Relaxed structures: In2Al2P3As

One point defect at a time was put into In2Al2P3As: Al vacancy (next to 2 As and 2 P); In-on-Al antisite (next to 4 P); As-on-Al antisite (next to 4 P). The perfect cell has 32 atoms. Its lattice was held, and the atoms relaxed.

A neutral Al vacancy (next to 2 As and 2 P) in In2Al2P3As (Amm2), 32-atom cell, spin-polarized, relaxed in PBE:
{"group": "Cmm2", "cell": {"a": 8.179, "b": 16.303, "c": 11.577}, "sites": [["Al", "2a", 0, 0, 0.0031], ["Al", "2a", 0, 0, 0.4943], ["Al", "2b", 0, 0.5, 0.002], ["Al", "4e", 0, 0.2484, 0.9938], ["Al", "4e", 0, 0.2495, 0.5012], ["As", "4c", 0.25, 0.25, 0.1151], ["As", "4d", 0.2319, 0.5, 0.5965], ["In", "8f", 0.2424, 0.3777, 0.2585], ["In", "8f", 0.2478, 0.3767, 0.7474], ["P", "4c", 0.25, 0.25, 0.6145], ["P", "4d", 0.2488, 0.5, 0.1163], ["P", "4e", 0, 0.1225, 0.8835], ["P", "4e", 0, 0.1254, 0.3852], ["P", "4e", 0, 0.3756, 0.8858], ["P", "4e", 0, 0.3773, 0.3988]]}

A neutral In-on-Al antisite (next to 4 P) in In2Al2P3As (Amm2), 32-atom cell, relaxed in PBE:
{"group": "Cmm2", "cell": {"a": 8.179, "b": 16.303, "c": 11.577}, "sites": [["Al", "2a", 0, 0, 0.0015], ["Al", "2a", 0, 0, 0.4962], ["Al", "2b", 0, 0.5, 0.4949], ["Al", "4e", 0, 0.2473, 0.995], ["Al", "4e", 0, 0.2514, 0.5003], ["As", "4c", 0.25, 0.25, 0.1137], ["As", "4d", 0.2495, 0.5, 0.6138], ["In", "2b", 0, 0.5, 0.0003], ["In", "8f", 0.2474, 0.1283, 0.7498], ["In", "8f", 0.2477, 0.1242, 0.2547], ["P", "4c", 0.25, 0.25, 0.6108], ["P", "4d", 0.2373, 0, 0.1214], ["P", "4e", 0, 0.1231, 0.8858], ["P", "4e", 0, 0.1263, 0.3893], ["P", "4e", 0, 0.3674, 0.8786], ["P", "4e", 0, 0.3751, 0.3857]]}

A neutral As-on-Al antisite (next to 4 P) in In2Al2P3As (Amm2), 32-atom cell, relaxed in PBE:
{"group": "Cmm2", "cell": {"a": 8.179, "b": 16.303, "c": 11.577}, "sites": [["Al", "2a", 0, 0, 0], ["Al", "2a", 0, 0, 0.4967], ["Al", "2b", 0, 0.5, 0.4957], ["Al", "4e", 0, 0.2462, 0.9955], ["Al", "4e", 0, 0.251, 0.5], ["As", "2b", 0, 0.5, 0.999], ["As", "4c", 0.25, 0.25, 0.1139], ["As", "4d", 0.2494, 0.5, 0.6147], ["In", "8f", 0.2482, 0.1286, 0.7506], ["In", "8f", 0.2487, 0.124, 0.2543], ["P", "4c", 0.25, 0.25, 0.6105], ["P", "4d", 0.2398, 0, 0.1191], ["P", "4e", 0, 0.1228, 0.8856], ["P", "4e", 0, 0.1258, 0.3887], ["P", "4e", 0, 0.3661, 0.8804], ["P", "4e", 0, 0.3753, 0.3861]]}
